Relaxed structures: Ca

In pure Ca, every Ca atom was replaced by Sr, Ba or La. Each began in the structure of Ca, and the atoms and the lattice relaxed within its symmetry.

Ca (Fm-3m), relaxed in WC (SIESTA):
{"group": "Fm-3m", "cell": {"a": 5.409}, "sites": [["Ca", "4a", 0, 0, 0]]}

Sr (Fm-3m), relaxed in WC (SIESTA):
{"group": "Fm-3m", "cell": {"a": 5.742}, "sites": [["Sr", "4a", 0, 0, 0]]}

Ba (Fm-3m), relaxed in WC (SIESTA):
{"group": "Fm-3m", "cell": {"a": 5.852}, "sites": [["Ba", "4a", 0, 0, 0]]}
